Relaxed structures: TaNbC

The amount of Cl in strained TaNbC was varied, by putting it in place of one C atom (next to 2 Nb and 4 Ta) in cells of 24 and 12 atoms. In each cell the atoms and the lattice normal to the strained plane relaxed.

TaNbC (P2/m), under +1% of biaxial strain in the (001) plane ({10-10} on the underlying hexagonal axes), relaxed in PBEsol (GPAW):
{"group": "P2/m", "cell": {"a": 4.982, "b": 3.133, "c": 5.333, "beta": 90.5}, "sites": [["C", "1a", 0, 0, 0], ["C", "1f", 0, 0.5, 0.5], ["Nb", "2n", 0.2507, 0.5, 0.1676], ["Ta", "2m", 0.2506, 0, 0.6682]]}

Cl substituting for C (next to 2 Nb and 4 Ta) in TaNbC (P2/m), under +1% of biaxial strain in the (001) plane ({10-10} on the underlying hexagonal axes), 12.5% Cl, relaxed in PBEsol (GPAW):
{"group": "C2/m", "cell": {"a": 9.963, "b": 12.534, "c": 7.363, "beta": 132.53}, "sites": [["C", "2d", 0, 0.5, 0.5], ["C", "4h", 0, 0.2499, 0.5], ["C", "8j", 0.2494, 0.3747, 0.9971], ["Cl", "2c", 0, 0, 0.5], ["Nb", "4i", 0.1896, 0.5, 0.143], ["Nb", "4i", 0.2099, 0, 0.1678], ["Nb", "8j", 0.211, 0.251, 0.169], ["Ta", "8j", 0.0405, 0.3756, 0.3351], ["Ta", "8j", 0.0434, 0.1351, 0.3186]]}

Cl substituting for C (next to 2 Nb and 4 Ta) in TaNbC (P2/m), under +1% of biaxial strain in the (001) plane ({10-10} on the underlying hexagonal axes), 25% Cl, relaxed in PBEsol (GPAW):
{"group": "C2/m", "cell": {"a": 9.963, "b": 6.267, "c": 7.416, "beta": 131.87}, "sites": [["C", "2d", 0, 0.5, 0.5], ["C", "4e", 0.25, 0.25, 0], ["Cl", "2c", 0, 0, 0.5], ["Nb", "4i", 0.0444, 0.5, 0.8339], ["Nb", "4i", 0.045, 0, 0.8515], ["Ta", "8j", 0.2199, 0.2659, 0.6791]]}
